Relaxed structures: SnSi8C

One point defect at a time was put into SnSi8C: Si vacancy (site 7 of 8); Si vacancy (site 8 of 8); Sn interstitial. The perfect cell has 30 atoms. Its lattice was held, and the atoms relaxed.

SnSi8C (P1), relaxed in r2SCAN:
30
Lattice="-1.4442 -3.7436 5.1491 1.4442 -7.4871 -5.1491 9.8854 1.8718 0.0389" pbc="T T T"
Si 9.276 -5.614 -4.366
Si 7.041 -5.615 -3.651
C 2.733 -7.487 -3.415
Si 0.984 -7.487 -2.639
Si 6.65 -7.486 -2.336
Si 6.65 -3.742 -2.336
Sn 4.146 -7.491 -1.687
Sn 4.146 -3.748 -1.687
Si 0.519 -9.359 -1.292
Si 0.519 -5.615 -1.292
Si 0.519 -1.872 -1.292
Si 8.16 -7.486 -0.562
Si 8.16 -3.742 -0.562
Si 8.16 0.002 -0.562
Si 3.819 -9.362 -0.015
Si 3.819 -5.619 -0.015
Si 3.819 -1.875 -0.015
Si 1.63 -9.356 0.809
Si 1.63 -5.613 0.809
Si 7.832 -5.614 0.783
Si 1.63 -1.869 0.809
Si 7.832 -1.87 0.783
Si 5.597 -5.615 1.498
Si 5.597 -1.871 1.498
C 1.289 -7.487 1.734
C 1.289 -3.743 1.734
Si -0.46 -7.487 2.51
Si -0.46 -3.744 2.51
Si 5.206 -3.742 2.813
Sn 2.702 -3.748 3.462

SnSi8C (P1), relaxed in PBEsol:
30
Lattice="-1.4437 -3.7181 5.1387 1.4437 -7.4362 -5.1387 9.867 1.859 0.0345" pbc="T T T"
Si 9.268 -5.574 -4.357
Si 7.033 -5.576 -3.658
C 2.731 -7.434 -3.417
Si 0.99 -7.436 -2.634
Si 6.631 -7.434 -2.334
Si 6.631 -3.716 -2.334
Sn 4.131 -7.444 -1.692
Sn 4.131 -3.726 -1.692
Si 0.53 -9.295 -1.284
Si 0.53 -5.577 -1.284
Si 0.53 -1.858 -1.284
Si 8.152 -7.434 -0.571
Si 8.152 -3.716 -0.571
Si 8.152 0.002 -0.571
Si 3.799 -9.302 -0.009
Si 3.799 -5.584 -0.009
Si 3.799 -1.866 -0.009
Si 1.616 -9.292 0.825
Si 1.616 -5.574 0.824
Si 7.824 -5.574 0.781
Si 1.616 -1.856 0.824
Si 7.824 -1.856 0.781
Si 5.589 -5.576 1.481
Si 5.589 -1.858 1.481
C 1.287 -7.434 1.722
C 1.287 -3.716 1.722
Si -0.453 -7.436 2.505
Si -0.453 -3.718 2.505
Si 5.187 -3.716 2.804
Sn 2.687 -3.726 3.447

SnSi8C (P1), relaxed in r2SCAN+rVV10:
30
Lattice="-1.4421 -3.7339 5.1393 1.4421 -7.4678 -5.1393 9.8707 1.8669 0.0385" pbc="T T T"
Si 9.263 -5.599 -4.356
Si 7.031 -5.6 -3.647
C 2.73 -7.467 -3.411
Si 0.984 -7.468 -2.634
Si 6.638 -7.467 -2.331
Si 6.638 -3.733 -2.331
Sn 4.139 -7.472 -1.685
Sn 4.139 -3.739 -1.685
Si 0.52 -9.335 -1.288
Si 0.52 -5.601 -1.288
Si 0.52 -1.867 -1.288
Si 8.149 -7.466 -0.562
Si 8.149 -3.732 -0.562
Si 8.149 0.002 -0.562
Si 3.811 -9.339 -0.014
Si 3.811 -5.605 -0.014
Si 3.811 -1.871 -0.014
Si 1.627 -9.332 0.81
Si 1.627 -5.598 0.81
Si 7.821 -5.599 0.783
Si 1.627 -1.864 0.81
Si 7.821 -1.865 0.783
Si 5.589 -5.6 1.493
Si 5.589 -1.866 1.493
C 1.288 -7.467 1.729
C 1.288 -3.733 1.729
Si -0.459 -7.468 2.506
Si -0.459 -3.734 2.506
Si 5.195 -3.733 2.808
Sn 2.696 -3.739 3.454

A neutral Si vacancy (site 7 of 8) in SnSi8C (P1), 30-atom cell, relaxed in r2SCAN:
29
Lattice="-1.4442 -3.7436 5.1491 1.4442 -7.4871 -5.1491 9.8854 1.8718 0.0389" pbc="T T T"
Si 7.21 -5.57 -3.759
C 2.684 -7.542 -3.425
Si 6.735 -7.438 -2.391
Si 6.655 -3.785 -2.366
Si 1.169 -7.554 -2.334
Sn 4.185 -7.525 -1.659
Sn 4.147 -3.757 -1.7
Si 0.487 -5.603 -1.285
Si 0.406 -9.467 -1.232
Si 8.013 -7.912 -0.462
Si 8.125 -3.765 -0.548
Si 8.151 0.375 -0.53
Si 3.809 -1.841 -0.077
Si 3.834 -5.617 0.004
Si 3.826 -9.374 0.068
Si 7.807 -5.779 0.742
Si 7.837 -1.708 0.714
Si 1.595 -9.352 0.816
Si 1.632 -5.613 0.812
Si 1.618 -1.884 0.766
Si 5.593 -1.821 1.421
Si 5.603 -5.599 1.55
C 1.266 -7.491 1.733
C 1.294 -3.702 1.699
Si -0.503 -7.5 2.48
Si -0.46 -3.735 2.46
Si 5.244 -3.652 2.805
Sn 2.717 -3.683 3.428
Si -0.979 -5.593 3.814

A neutral Si vacancy (site 7 of 8) in SnSi8C (P1), 30-atom cell, relaxed in PBEsol:
29
Lattice="-1.4437 -3.7181 5.1387 1.4437 -7.4362 -5.1387 9.867 1.859 0.0345" pbc="T T T"
Si 7.268 -5.725 -3.872
C 2.721 -7.462 -3.465
Si 0.962 -7.508 -2.73
Si 6.757 -3.868 -2.466
Si 6.68 -7.433 -2.363
Sn 4.217 -3.773 -1.768
Sn 4.138 -7.458 -1.694
Si 0.506 -5.629 -1.354
Si 0.476 -9.325 -1.316
Si 8.143 -3.709 -0.575
Si 8.124 -7.753 -0.523
Si 7.96 0.758 -0.098
Si 3.805 -9.341 0.049
Si 3.822 -1.896 -0.04
Si 3.849 -5.561 0.064
Si 7.832 -5.69 0.748
Si 7.818 -1.667 0.724
Si 1.573 -9.297 0.809
Si 1.606 -5.603 0.792
Si 1.598 -1.896 0.753
Si 5.598 -1.889 1.487
Si 5.649 -5.539 1.613
C 1.25 -7.417 1.734
C 1.266 -3.744 1.675
Si -0.518 -7.408 2.532
Si -0.476 -3.744 2.479
Si 5.297 -3.638 3.008
Sn 2.706 -3.711 3.386
Si 8.733 -3.658 3.933

A neutral Si vacancy (site 7 of 8) in SnSi8C (P1), 30-atom cell, relaxed in r2SCAN+rVV10:
29
Lattice="-1.4421 -3.7339 5.1393 1.4421 -7.4678 -5.1393 9.8707 1.8669 0.0385" pbc="T T T"
Si 7.218 -5.556 -3.754
C 2.678 -7.521 -3.422
Si 6.726 -7.418 -2.381
Si 6.643 -3.778 -2.361
Si 1.148 -7.536 -2.348
Sn 4.177 -7.508 -1.659
Sn 4.14 -3.749 -1.699
Si 0.484 -5.59 -1.285
Si 0.403 -9.443 -1.229
Si 7.999 -7.918 -0.451
Si 8.111 -3.755 -0.545
Si 8.139 0.402 -0.518
Si 3.803 -1.834 -0.079
Si 3.827 -5.604 0.008
Si 3.826 -9.351 0.074
Si 7.796 -5.773 0.74
Si 7.828 -1.696 0.712
Si 1.593 -9.33 0.816
Si 1.628 -5.6 0.811
Si 1.615 -1.878 0.763
Si 5.587 -1.813 1.415
Si 5.597 -5.584 1.55
C 1.263 -7.471 1.728
C 1.294 -3.693 1.691
Si -0.504 -7.481 2.475
Si -0.458 -3.725 2.454
Si 5.24 -3.637 2.805
Sn 2.715 -3.671 3.416
Si -0.98 -5.577 3.806

A neutral Si vacancy (site 8 of 8) in SnSi8C (P1), 30-atom cell, relaxed in r2SCAN (doubtful: the result may have an error that comes from the set-up or the analysis):
29
Lattice="-1.4442 -3.7436 5.1491 1.4442 -7.4871 -5.1491 9.8854 1.8718 0.0389" pbc="T T T"
Si 9.391 -5.517 -4.146
C 3.031 -7.392 -3.59
Si 7.079 -5.575 -3.629
Si 0.918 -4 -2.571
Si 6.717 -7.486 -2.359
Si 6.583 -3.798 -2.209
Sn 4.183 -7.455 -1.764
Sn 4.051 -3.829 -1.621
Si 10.243 -4.46 -1.535
Si 0.423 -9.065 -1.241
Si 8.109 -7.467 -0.475
Si 8.178 -3.844 -0.492
Si 8.251 0.147 -0.523
Si 3.827 -1.769 -0.111
Si 3.86 -9.289 -0.002
Si 3.715 -5.705 0.096
Si 1.492 -6.289 0.582
Si 7.935 -1.817 0.698
Si 1.624 -9.453 0.789
Si 1.65 -1.637 0.798
Si 7.706 -5.651 0.9
Si 5.662 -1.833 1.385
Si 5.489 -5.633 1.657
C 1.23 -7.789 1.765
C 1.271 -3.146 1.851
Si -0.434 -3.473 2.477
Si 5.254 -3.617 2.826
Sn 2.729 -3.611 3.35
Si -0.843 -5.545 3.801

A neutral Si vacancy (site 8 of 8) in SnSi8C (P1), 30-atom cell, relaxed in PBEsol (doubtful: the result may have an error that comes from the set-up or the analysis):
29
Lattice="-1.4437 -3.7181 5.1387 1.4437 -7.4362 -5.1387 9.867 1.859 0.0345" pbc="T T T"
Si 9.461 -5.468 -4.075
C 2.941 -7.338 -3.567
Si 7.116 -5.528 -3.634
Si 0.903 -3.995 -2.553
Si 6.719 -7.439 -2.368
Si 6.569 -3.787 -2.188
Sn 4.173 -7.391 -1.793
Si 10.234 -4.489 -1.609
Sn 4.03 -3.816 -1.627
Si 0.435 -8.978 -1.265
Si 8.108 -7.428 -0.477
Si 8.202 -3.839 -0.503
Si 8.26 0.169 -0.513
Si 3.809 -1.745 -0.103
Si 3.843 -9.19 0.036
Si 3.679 -5.685 0.126
Si 1.421 -6.218 0.592
Si 7.944 -1.811 0.673
Si 1.59 -9.379 0.788
Si 1.624 -1.623 0.794
Si 7.687 -5.618 0.904
Si 5.673 -1.825 1.351
Si 5.473 -5.594 1.669
C 1.202 -7.736 1.766
C 1.272 -3.151 1.824
Si -0.43 -3.46 2.466
Si 5.254 -3.57 2.832
Sn 2.724 -3.56 3.334
Si -0.832 -5.516 3.777

A neutral Si vacancy (site 8 of 8) in SnSi8C (P1), 30-atom cell, relaxed in r2SCAN+rVV10 (doubtful: the result may have an error that comes from the set-up or the analysis):
29
Lattice="-1.4421 -3.7339 5.1393 1.4421 -7.4678 -5.1393 9.8707 1.8669 0.0385" pbc="T T T"
Si 9.399 -5.501 -4.122
C 3 -7.373 -3.578
Si 7.08 -5.56 -3.627
Si 0.914 -3.993 -2.565
Si 6.706 -7.466 -2.354
Si 6.572 -3.792 -2.204
Sn 4.171 -7.432 -1.764
Sn 4.044 -3.818 -1.623
Si 10.232 -4.458 -1.543
Si 0.427 -9.033 -1.248
Si 8.101 -7.451 -0.475
Si 8.172 -3.838 -0.494
Si 8.243 0.151 -0.518
Si 3.82 -1.765 -0.108
Si 3.853 -9.26 0.002
Si 3.705 -5.685 0.101
Si 1.483 -6.256 0.584
Si 7.925 -1.814 0.694
Si 1.617 -9.427 0.786
Si 1.644 -1.635 0.796
Si 7.694 -5.638 0.899
Si 5.656 -1.829 1.379
Si 5.48 -5.618 1.657
C 1.224 -7.764 1.76
C 1.27 -3.156 1.838
Si -0.434 -3.47 2.472
Si 5.247 -3.604 2.826
Sn 2.725 -3.601 3.344
Si -0.841 -5.536 3.791

A neutral Sn interstitial in SnSi8C (P1), 30-atom cell, relaxed in r2SCAN:
31
Lattice="-1.4442 -3.7436 5.1491 1.4442 -7.4871 -5.1491 9.8854 1.8718 0.0389" pbc="T T T"
Si 9.133 -5.602 -4.374
Sn 3.643 -7.157 -3.621
Si 6.984 -5.576 -3.625
C 2.105 -8.506 -3.406
Si 10.58 -5.824 -2.61
Si 7.085 -7.453 -2.315
Si 6.694 -3.684 -2.308
Sn 4.194 -3.532 -1.59
Si 0.643 -5.696 -1.356
Si 0.573 -9.417 -1.175
Sn 4.882 -7.219 -1.247
Si 0.446 -2.046 -1.227
Si 8.268 -3.731 -0.575
Si 8.311 -7.518 -0.42
Si 8.123 -0.042 -0.417
Si 3.923 -9.154 -0.114
Si 3.887 -5.392 0.116
Si 3.654 -1.74 0.237
Si 1.802 -8.624 0.603
Si 1.649 -5.597 0.836
Si 7.881 -5.592 0.773
Si 1.405 -2.389 0.889
Si 7.825 -1.952 0.884
Si 5.671 -5.518 1.588
Si 5.584 -1.909 1.595
C 1.341 -7.218 1.786
C 1.225 -4.024 1.817
Si -0.434 -7.505 2.474
Si -0.486 -3.893 2.66
Si 5.206 -3.744 2.961
Sn 2.656 -3.72 3.525

A neutral Sn interstitial in SnSi8C (P1), 30-atom cell, relaxed in PBEsol (doubtful: a reported test of magnetic order or of stability may not show what is said of it):
31
Lattice="-1.4437 -3.7181 5.1387 1.4437 -7.4362 -5.1387 9.867 1.859 0.0345" pbc="T T T"
Si 9.098 -5.543 -4.375
Si 6.939 -5.538 -3.671
Sn 3.676 -7.098 -3.62
C 2.123 -8.442 -3.339
Si 10.544 -5.768 -2.614
Si 7.123 -7.407 -2.364
Si 6.675 -3.677 -2.315
Sn 4.183 -3.496 -1.599
Si 0.654 -5.664 -1.348
Si 0.596 -9.36 -1.187
Sn 4.946 -7.096 -1.236
Si 0.438 -2.047 -1.205
Si 8.261 -3.708 -0.596
Si 8.316 -7.467 -0.446
Si 8.107 -0.046 -0.389
Si 3.902 -9.051 -0.187
Si 3.862 -5.322 0.153
Si 3.618 -1.728 0.269
Si 1.804 -8.537 0.578
Si 1.627 -5.568 0.841
Si 7.871 -5.558 0.759
Si 1.386 -2.383 0.909
Si 7.803 -1.961 0.893
Si 5.672 -5.485 1.583
Si 5.561 -1.934 1.583
C 1.33 -7.177 1.796
C 1.202 -4.016 1.825
Si -0.436 -7.464 2.47
Si -0.498 -3.884 2.665
Si 5.189 -3.74 2.985
Sn 2.636 -3.714 3.506

A neutral Sn interstitial in SnSi8C (P1), 30-atom cell, relaxed in r2SCAN+rVV10:
31
Lattice="-1.4421 -3.7339 5.1393 1.4421 -7.4678 -5.1393 9.8707 1.8669 0.0385" pbc="T T T"
Si 9.116 -5.584 -4.366
Sn 3.641 -7.137 -3.615
Si 6.968 -5.562 -3.625
C 2.102 -8.486 -3.392
Si 10.561 -5.805 -2.605
Si 7.082 -7.434 -2.317
Si 6.682 -3.676 -2.304
Sn 4.188 -3.52 -1.589
Si 0.647 -5.682 -1.353
Si 0.575 -9.394 -1.174
Sn 4.882 -7.19 -1.247
Si 0.444 -2.044 -1.221
Si 8.258 -3.722 -0.578
Si 8.303 -7.499 -0.422
Si 8.109 -0.043 -0.412
Si 3.915 -9.125 -0.124
Si 3.88 -5.374 0.12
Si 3.645 -1.736 0.241
Si 1.8 -8.598 0.598
Si 1.646 -5.584 0.835
Si 7.871 -5.578 0.77
Si 1.402 -2.386 0.89
Si 7.812 -1.95 0.886
Si 5.665 -5.503 1.585
Si 5.574 -1.909 1.59
C 1.339 -7.2 1.785
C 1.221 -4.017 1.816
Si -0.432 -7.487 2.469
Si -0.487 -3.885 2.658
Si 5.195 -3.737 2.962
Sn 2.65 -3.713 3.516
